Relaxed structures: IrAuSn4

In IrAuSn4, a fraction x of the Au atoms was replaced by Ag. Every composition used one cell of 12 atoms with 2 of these sites, and the atoms and the lattice relaxed.

IrAuSn4 (P4/mmm), relaxed in optB88-vdW (VASP):
{"group": "P4/mmm", "cell": {"a": 4.644, "c": 6.68}, "sites": [["Au", "1d", 0.5, 0.5, 0.5], ["Ir", "1a", 0, 0, 0], ["Sn", "4i", 0, 0.5, 0.2374]]}

IrAuSn4 (P4/mmm), relaxed in r2SCAN-L (VASP):
{"group": "P4/mmm", "cell": {"a": 4.62, "c": 6.646}, "sites": [["Au", "1d", 0.5, 0.5, 0.5], ["Ir", "1a", 0, 0, 0], ["Sn", "4i", 0, 0.5, 0.2373]]}

IrAuSn4 (P4/mmm), relaxed in HISS (our DFT code):
{"group": "P4/mmm", "cell": {"a": 4.57, "c": 6.497}, "sites": [["Au", "1d", 0.5, 0.5, 0.5], ["Ir", "1a", 0, 0, 0], ["Sn", "4i", 0, 0.5, 0.2383]]}

Ir2AgAuSn8 (I4/mmm), relaxed in PBEsol (our DFT code):
{"group": "I4/mmm", "cell": {"a": 6.469, "c": 13.128}, "sites": [["Ag", "2b", 0, 0, 0.5], ["Au", "2a", 0, 0, 0], ["Ir", "4d", 0, 0.5, 0.25], ["Sn", "16m", 0.25, 0.25, 0.1308]]}

Ir2AgAuSn8 (I4/mmm), relaxed in optB88-vdW (VASP):
{"group": "I4/mmm", "cell": {"a": 6.559, "c": 13.439}, "sites": [["Ag", "2b", 0, 0, 0.5], ["Au", "2a", 0, 0, 0], ["Ir", "4d", 0, 0.5, 0.25], ["Sn", "16m", 0.2499, 0.2499, 0.1317]]}

Ir2AgAuSn8 (I4/mmm), relaxed in r2SCAN-L (VASP):
{"group": "I4/mmm", "cell": {"a": 6.527, "c": 13.363}, "sites": [["Ag", "2b", 0, 0, 0.5], ["Au", "2a", 0, 0, 0], ["Ir", "4d", 0, 0.5, 0.25], ["Sn", "16m", 0.2499, 0.2499, 0.1318]]}

Ir2AgAuSn8 (I4/mmm), relaxed in r2SCAN+SOC (our DFT code):
{"group": "I4/mmm", "cell": {"a": 6.5, "c": 13.186}, "sites": [["Ag", "2b", 0, 0, 0.5], ["Au", "2a", 0, 0, 0], ["Ir", "4d", 0, 0.5, 0.25], ["Sn", "16m", 0.2496, 0.2496, 0.1312]]}

Ir2AgAuSn8 (I4/mmm), relaxed in HSE06 (our DFT code):
{"group": "I4/mmm", "cell": {"a": 6.486, "c": 13.196}, "sites": [["Ag", "2b", 0, 0, 0.5], ["Au", "2a", 0, 0, 0], ["Ir", "4d", 0, 0.5, 0.25], ["Sn", "16m", 0.2496, 0.2496, 0.1316]]}

Ir2AgAuSn8 (I4/mmm), relaxed in HISS (our DFT code):
{"group": "I4/mmm", "cell": {"a": 6.457, "c": 13.126}, "sites": [["Ag", "2b", 0, 0, 0.5], ["Au", "2a", 0, 0, 0], ["Ir", "4d", 0, 0.5, 0.25], ["Sn", "16m", 0.2496, 0.2496, 0.1317]]}

IrAgSn4 (P4/mmm), relaxed in optB88-vdW (VASP):
{"group": "P4/mmm", "cell": {"a": 4.623, "c": 6.801}, "sites": [["Ag", "1d", 0.5, 0.5, 0.5], ["Ir", "1a", 0, 0, 0], ["Sn", "4i", 0, 0.5, 0.2347]]}

IrAgSn4 (P4/mmm), relaxed in r2SCAN+SOC (our DFT code):
{"group": "P4/mmm", "cell": {"a": 4.59, "c": 6.651}, "sites": [["Ag", "1d", 0.5, 0.5, 0.5], ["Ir", "1a", 0, 0, 0], ["Sn", "4i", 0, 0.5, 0.2364]]}

IrAgSn4 (P4/mmm), relaxed in HSE06 (our DFT code):
{"group": "P4/mmm", "cell": {"a": 4.579, "c": 6.665}, "sites": [["Ag", "1d", 0.5, 0.5, 0.5], ["Ir", "1a", 0, 0, 0], ["Sn", "4i", 0, 0.5, 0.2351]]}

IrAgSn4 (P4/mmm), relaxed in HISS (our DFT code):
{"group": "P4/mmm", "cell": {"a": 4.561, "c": 6.625}, "sites": [["Ag", "1d", 0.5, 0.5, 0.5], ["Ir", "1a", 0, 0, 0], ["Sn", "4i", 0, 0.5, 0.2351]]}
